Crystal record: Sr2CoMnO5 (P4/mmm)

The starting structure is that of Sr2Co2O5 (P4/mmm), with 1/2 of the Co replaced by Mn in one ordered arrangement.

GPAW relaxed the cell in PBE, with GPAW's PBE PAW data sets, plane waves to 800 eV, Gaussian smearing of 0.1 eV. A copy was also relaxed with the machine-learned potential MACE-MPA-0.

Computing times, on virtual CPUs of a shared server
Method | k-points | One run
PBE (GPAW) | 6×6×9 | 2.6 min on 8 CPUs
MACE-MPA-0 | n/a | under 1 s on 1 CPU
One run is the wall time to compute the 9-atom cell from scratch, at fixed geometry with those k-points, plus any analysis of its bands, orbitals and charges, which differs between methods.

The density of states is a broadened average over interpolated bands, and can be 20% or more from the value at the Fermi level itself. PBE often misses the gap of magnetic compounds like this one. The formation energy's elemental references include antiferromagnetic fcc Mn. Bulk Sr2CoMnO5 was computed with parallel spins. At its relaxed geometry under PBE, one antiparallel start ends about 100 meV per magnetic atom higher, and no other order was tried. The k-mesh alone can make changes of about 3% in the density of states, so its trend here is hardly resolved.

The crystal is tetragonal (P4/mmm). Its primitive cell in POSCAR format:
Sr2CoMnO5
1.0
0 5.4827 0
0 0 5.4827
3.7815 0 0
O Mn Co Sr
5 1 1 2
Direct
0.7427 0.2573 0.5
0.2573 0.7427 0.5
0 0 0
0.7427 0.7427 0.5
0.2573 0.2573 0.5
0 0 0.5
0.5 0.5 0.5
0.5 0 0
0 0.5 0

Method | Formation energy (eV/atom) | Spin moment per atom (μB) | Volume per atom (Å³) | Density of states at E_F (states/eV per atom)
PBE | −2.012 | 0.63 | 12.63 | 0.67
MACE-MPA-0 | n/a | n/a | 13.10 | n/a

It has no band gap in PBE, and the states at the Fermi level are mainly Co d.

At 0 K, MACE-MPA-0 finds it unstable, with imaginary vibration at the zone centre (down to 92i cm⁻¹).